Relaxed structures: CuHg2GaS4

The amount of Ag in CuHg2GaS4 was varied, by putting it in place of one Hg atom (site 2 of 2) in cells of 40 and 16 atoms. In each cell the atoms and the lattice relaxed.

CuHg2GaS4 (I-4), relaxed in BEEF-vdW (VASP):
{"group": "I-4", "cell": {"a": 5.776, "c": 11.183}, "sites": [["Cu", "2a", 0, 0, 0], ["Ga", "2c", 0, 0.5, 0.25], ["Hg", "2b", 0, 0, 0.5], ["Hg", "2d", 0, 0.5, 0.75], ["S", "8g", 0.2055, 0.2517, 0.1246]]}

CuHg2GaS4 (I-4), relaxed in r2SCAN+D3(BJ) (our DFT code):
{"group": "I-4", "cell": {"a": 5.635, "c": 10.899}, "sites": [["Cu", "2a", 0, 0, 0], ["Ga", "2c", 0, 0.5, 0.25], ["Hg", "2b", 0, 0, 0.5], ["Hg", "2d", 0, 0.5, 0.75], ["S", "8g", 0.2076, 0.2503, 0.124]]}

CuHg2GaS4 (I-4), relaxed in HSE06 (our DFT code):
{"group": "I-4", "cell": {"a": 5.653, "c": 11.103}, "sites": [["Cu", "2a", 0, 0, 0], ["Ga", "2c", 0, 0.5, 0.25], ["Hg", "2b", 0, 0, 0.5], ["Hg", "2d", 0, 0.5, 0.75], ["S", "8g", 0.212, 0.2534, 0.1256]]}

Ag substituting for Hg (site 2 of 2) in CuHg2GaS4 (I-4), 10% Ag, relaxed in r2SCAN (our DFT code):
{"group": "I-4", "cell": {"a": 12.668, "c": 10.897}, "sites": [["Ag", "2b", 0, 0, 0.5], ["Cu", "2d", 0, 0.5, 0.75], ["Cu", "8g", 0.0996, 0.8008, 0.252], ["Ga", "2a", 0, 0, 0], ["Ga", "8g", 0.1007, 0.3002, 0.5023], ["Hg", "2c", 0, 0.5, 0.25], ["Hg", "8g", 0.0962, 0.8014, 0.7417], ["Hg", "8g", 0.1001, 0.2987, 0.9996], ["S", "8g", 0.0341, 0.1408, 0.127], ["S", "8g", 0.0411, 0.6663, 0.3752], ["S", "8g", 0.0577, 0.6348, 0.8729], ["S", "8g", 0.0683, 0.157, 0.622], ["S", "8g", 0.2321, 0.741, 0.1268]]}

Ag substituting for Hg (site 2 of 2) in CuHg2GaS4 (I-4), 10% Ag, relaxed in PBEsol (our DFT code):
{"group": "I-4", "cell": {"a": 12.543, "c": 10.858}, "sites": [["Ag", "2b", 0, 0, 0.5], ["Cu", "2d", 0, 0.5, 0.75], ["Cu", "8g", 0.0998, 0.801, 0.2519], ["Ga", "2a", 0, 0, 0], ["Ga", "8g", 0.1005, 0.2994, 0.5022], ["Hg", "2c", 0, 0.5, 0.25], ["Hg", "8g", 0.0963, 0.8011, 0.7433], ["Hg", "8g", 0.1002, 0.2992, 0.9997], ["S", "8g", 0.034, 0.1422, 0.1279], ["S", "8g", 0.0423, 0.6664, 0.3739], ["S", "8g", 0.0569, 0.6346, 0.8721], ["S", "8g", 0.0674, 0.1544, 0.6224], ["S", "8g", 0.2325, 0.7423, 0.1279]]}

Ag substituting for Hg (site 2 of 2) in CuHg2GaS4 (I-4), 10% Ag, relaxed in BEEF-vdW (VASP):
{"group": "I-4", "cell": {"a": 12.916, "c": 11.105}, "sites": [["Ag", "2b", 0, 0, 0.5], ["Cu", "2d", 0, 0.5, 0.75], ["Cu", "8g", 0.0999, 0.8008, 0.2521], ["Ga", "2a", 0, 0, 0], ["Ga", "8g", 0.1011, 0.3001, 0.5026], ["Hg", "2c", 0, 0.5, 0.25], ["Hg", "8g", 0.0958, 0.8016, 0.7421], ["Hg", "8g", 0.1001, 0.299, 0], ["S", "8g", 0.0334, 0.14, 0.1265], ["S", "8g", 0.04, 0.6669, 0.3757], ["S", "8g", 0.0585, 0.6343, 0.8733], ["S", "8g", 0.0689, 0.1574, 0.6213], ["S", "8g", 0.2319, 0.7404, 0.1263]]}

Ag substituting for Hg (site 2 of 2) in CuHg2GaS4 (I-4), 10% Ag, relaxed in r2SCAN+D3(BJ) (our DFT code):
{"group": "I-4", "cell": {"a": 12.608, "c": 10.822}, "sites": [["Ag", "2b", 0, 0, 0.5], ["Cu", "2d", 0, 0.5, 0.75], ["Cu", "8g", 0.0993, 0.8007, 0.252], ["Ga", "2a", 0, 0, 0], ["Ga", "8g", 0.1008, 0.3003, 0.5024], ["Hg", "2c", 0, 0.5, 0.25], ["Hg", "8g", 0.0962, 0.8014, 0.7414], ["Hg", "8g", 0.1002, 0.2987, 0.9996], ["S", "8g", 0.0343, 0.1409, 0.1272], ["S", "8g", 0.0412, 0.6662, 0.3752], ["S", "8g", 0.0575, 0.6349, 0.8726], ["S", "8g", 0.0685, 0.1566, 0.6219], ["S", "8g", 0.2319, 0.7412, 0.1272]]}

Ag substituting for Hg (site 2 of 2) in CuHg2GaS4 (I-4), 10% Ag, relaxed in HSE06 (our DFT code):
{"group": "I-4", "cell": {"a": 12.641, "c": 11.036}, "sites": [["Ag", "2b", 0, 0, 0.5], ["Cu", "2d", 0, 0.5, 0.75], ["Cu", "8g", 0.1004, 0.8008, 0.2516], ["Ga", "2a", 0, 0, 0], ["Ga", "8g", 0.1004, 0.3003, 0.5023], ["Hg", "2c", 0, 0.5, 0.25], ["Hg", "8g", 0.0961, 0.8012, 0.7438], ["Hg", "8g", 0.1007, 0.2989, 0], ["S", "8g", 0.0361, 0.1408, 0.1255], ["S", "8g", 0.041, 0.6642, 0.3762], ["S", "8g", 0.0574, 0.6368, 0.8748], ["S", "8g", 0.0662, 0.1581, 0.6219], ["S", "8g", 0.2348, 0.7407, 0.1253]]}

Ag substituting for Hg (site 2 of 2) in CuHg2GaS4 (I-4), 25% Ag, relaxed in r2SCAN (our DFT code):
16
Lattice="-2.8345 2.8338 -5.409 2.8345 -2.8338 -5.409 -5.6501 -5.6487 0" pbc="T T T"
S -1.189 -1.43 -9.487
S -4.468 -4.269 -9.439
Ga 0.005 -2.829 -8.09
Hg -2.83 0.005 -8.106
S -1.44 -4.011 -6.781
S 1.45 -1.647 -6.781
S -7.055 -3.998 -6.737
S -4.255 -1.641 -6.737
Cu -2.827 -8.465 -5.401
Hg -0.082 -5.663 -5.424
Hg -5.559 -5.644 -5.424
Cu -2.813 -2.842 -5.401
S -1.636 -1.395 -4.077
S -4.007 -4.204 -4.03
Ga -2.82 -5.653 -2.735
Ag -5.655 -2.82 -2.711

Ag substituting for Hg (site 2 of 2) in CuHg2GaS4 (I-4), 25% Ag, relaxed in PBEsol (our DFT code):
16
Lattice="-2.8044 2.8023 -5.3934 2.8044 -2.8023 -5.3934 -5.5887 -5.5845 0" pbc="T T T"
S -1.182 -1.397 -9.47
S -4.4 -4.24 -9.415
Ga 0.005 -2.797 -8.065
Hg -2.799 0.005 -8.081
S -1.445 -3.985 -6.758
S 1.455 -1.61 -6.758
S -6.99 -3.959 -6.707
S -4.197 -1.616 -6.707
Cu -2.792 -8.368 -5.389
Hg -5.507 -5.583 -5.405
Hg -0.072 -5.596 -5.405
Cu -2.787 -2.811 -5.389
S -1.612 -1.395 -4.076
S -3.983 -4.136 -4.022
Ga -2.789 -5.59 -2.731
Ag -5.594 -2.787 -2.702

Ag substituting for Hg (site 2 of 2) in CuHg2GaS4 (I-4), 25% Ag, relaxed in BEEF-vdW (VASP):
16
Lattice="-2.8888 2.8881 -5.5113 2.8888 -2.8881 -5.5113 -5.7591 -5.7577 0" pbc="T T T"
S -1.202 -1.462 -9.661
S -4.565 -4.345 -9.611
Hg -2.884 0.005 -8.253
Ga 0.005 -2.883 -8.244
S -7.186 -4.061 -6.868
S -1.464 -4.083 -6.921
S -4.341 -1.687 -6.868
S 1.473 -1.684 -6.921
Cu -2.889 -8.619 -5.502
Hg -5.667 -5.752 -5.526
Hg -0.083 -5.773 -5.526
Cu -2.861 -2.905 -5.502
S -4.074 -4.292 -4.1
S -1.678 -1.417 -4.149
Ga -2.875 -5.762 -2.784
Ag -5.764 -2.874 -2.77

Ag substituting for Hg (site 2 of 2) in CuHg2GaS4 (I-4), 25% Ag, relaxed in r2SCAN+D3(BJ) (our DFT code):
16
Lattice="-2.8218 2.8196 -5.3742 2.8218 -2.8196 -5.3742 -5.6223 -5.618 0" pbc="T T T"
S -4.445 -4.25 -9.377
S -1.185 -1.422 -9.428
Hg -2.816 0.005 -8.053
Ga 0.005 -2.814 -8.04
S -7.022 -3.977 -6.691
S -1.436 -3.99 -6.737
S -4.233 -1.631 -6.691
S 1.447 -1.639 -6.737
Cu -2.812 -8.422 -5.366
Hg -5.53 -5.613 -5.391
Hg -0.082 -5.634 -5.391
Cu -2.799 -2.824 -5.366
S -1.626 -1.387 -4.054
S -3.988 -4.177 -4.003
Ga -2.806 -5.623 -2.717
Ag -5.628 -2.804 -2.694

Ag substituting for Hg (site 2 of 2) in CuHg2GaS4 (I-4), 25% Ag, relaxed in HSE06 (our DFT code):
16
Lattice="-2.8298 2.828 -5.4621 2.8298 -2.828 -5.4621 -5.6545 -5.6509 0" pbc="T T T"
S -1.211 -1.439 -9.566
S -4.456 -4.252 -9.538
Ga 0.001 -2.827 -8.166
Hg -2.829 0.001 -8.181
S -1.422 -4.032 -6.853
S 1.425 -1.621 -6.853
S -7.045 -4.025 -6.821
S -4.267 -1.623 -6.821
Cu -2.842 -8.458 -5.456
Hg -0.075 -5.659 -5.465
Hg -5.577 -5.645 -5.465
Cu -2.81 -2.847 -5.456
S -4.026 -4.224 -4.076
S -1.616 -1.387 -4.104
Ga -2.826 -5.652 -2.762
Ag -5.656 -2.824 -2.735
